Computed properties of Ga4SiGe3O14 (R-3m)

Ga4SiGe3O14 was modelled from In2Si2O7 (Fd-3m) by replacing 75% of the Si by Ge in an ordered pattern, then replacing In by Ga.

We optimised the atoms and lattice with plane-wave r2SCAN in our DFT code, keeping the symmetry. We then ran the hybrid HSE06 (VASP) on the result. For comparison we relaxed it with PBEsol (our DFT code).

Computing times, on virtual CPUs of a shared AMD EPYC server
Method | k-points | One run
r2SCAN (our DFT code) | 4×4×4 | 35 s on 1 CPU
PBEsol (our DFT code) | 4×4×4 | 22 s on 1 CPU
SCAN+rVV10 (VASP) | 4×4×4 | not given
r2SCAN+D3(BJ) (our DFT code) | 4×4×4 | 65 s on 2 CPUs
HSE06 (VASP) | 2×2×2 | not given
DD-r2SCANH+SOC (our DFT code) | 2×2×2 | 3.4 min on 2 CPUs
One run is the wall time to compute the 22-atom cell from scratch, at fixed geometry with those k-points, plus any analysis of its bands, orbitals and charges, which differs between methods. One run of DD-r2SCANH+SOC (our DFT code) leaves out the run for its permittivity.

A machine-learned potential finds that this structure, once disturbed, distorts and gains at least 39 meV per atom.

{"space_group": "R-3m (No. 166, hexagonal axes)", "abc_angstrom": [6.726, 6.726, 15.766], "angles": [90, 90, 120], "sites": [["O", "6c", 0, 0, 0.3718], ["O", "18h", 0.1411, 0.2823, 0.203], ["O", "18h", 0.256, 0.128, 0.0567], ["Ge", "9d", 0, 0.5, 0.5], ["Si", "3a", 0, 0, 0], ["Ga", "9e", 0, 0.5, 0], ["Ga", "3b", 0, 0, 0.5]]}

At 0 K, r2SCAN finds it unstable, with imaginary vibration at the zone centre (down to 151i cm⁻¹).

Property | r2SCAN | HSE06 | PBEsol
Band gap (eV) | 1.75 | 2.83 | 1.05
Formation energy (eV/atom) | −1.874 | n/a | −1.790
Volume per atom (Å³) | 9.36 | n/a | 9.43
Bulk modulus (GPa) | n/a | n/a | 218
Harmonic-mean electron mass (m_e) | 0.256 | n/a | 0.217
Harmonic-mean hole mass (m_e) | 1.29 | n/a | 1.26

In r2SCAN the gap is direct; the valence edge is mainly O p; the conduction edge is mainly Ga s and O s. The hybrid DD-r2SCANH+SOC in our DFT code disagrees on the band gap, giving 3.80 eV.